Trigonal Hf3ZrS7Te from first principles

The starting structure is that of HfS2 (P-3m1), with 1/8 of the S replaced by Te and 1/4 of the Hf replaced by Zr in one ordered arrangement.

How was it computed?
Structure relaxed by rVV10 in a DFT program. Relaxed separately: the hybrid HSE06+D3(BJ) and r2SCAN+D3(BJ).

Computing times, on virtual CPUs of a shared AMD EPYC server
Method | k-points | One run
rVV10 | 10×10×1 | 43 s on 1 CPU
r2SCAN+D3(BJ) | 10×10×1 | 42 s on 1 CPU
HSEsol | 5×5×1 | 63 s on 2 CPUs
HSE06+D3(BJ) | 10×10×1 | 86 s on 6 CPUs
One run is the wall time to compute the 12-atom cell from scratch, at fixed geometry with those k-points, plus any analysis of its bands, orbitals and charges, which differs between methods.

The formation energy's elemental references include the S8 molecule. HSE06+D3(BJ): In tests on layered crystals, this functional made a layer's own lattice about 1% too small, and put the layers about 3% too close. HSE06+D3(BJ) tends to make a metal's bands too wide and its moments too large, so a GGA is often nearer to measurement. The density of states is a broadened average over interpolated bands, and can be 20% or more from the value at the Fermi level itself. The geometry comes from the rVV10 functional, which tends to make lattice constants too large, by up to about 3%.

What does the calculation predict?
Method | Formation energy (eV/atom) | Volume per atom (Å³) | Bulk modulus (GPa) | Density of states within 0.4 eV of E_F (states/eV per atom)
rVV10 | −1.582 | 23.76 | 37 | 0.23
HSE06+D3(BJ) | −1.765 | 22.08 | n/a | 0.16
r2SCAN+D3(BJ) | −1.774 | 23.39 | 36 | 0.20

It has no band gap in rVV10, and the states at the Fermi level are mainly Hf d and Zr d. It has none in HSE06+D3(BJ) either.

What is known of its stability?
At 0 K, rVV10 finds no imaginary vibration at the zone centre.

Where are the atoms?
data_Hf3ZrS7Te
_symmetry_space_group_name_H-M 'P3m1'
_symmetry_Int_Tables_number 156
_cell_length_a 3.702
_cell_length_b 3.702
_cell_length_c 24.022
_cell_angle_alpha 90
_cell_angle_beta 90
_cell_angle_gamma 120
loop_
_atom_site_label
_atom_site_fract_x
_atom_site_fract_y
_atom_site_fract_z
S1 0 0 0.1877
S2 0.6667 0.3333 0.0652
S3 0 0 0.4301
S4 0.6667 0.3333 0.3076
S5 0.6667 0.3333 0.5502
S6 0 0 0.9453
S7 0.6667 0.3333 0.8234
Zr1 0.3333 0.6667 0.7658
Te1 0 0 0.6818
Hf1 0.3333 0.6667 0.0053
Hf2 0.3333 0.6667 0.2476
Hf3 0.3333 0.6667 0.4899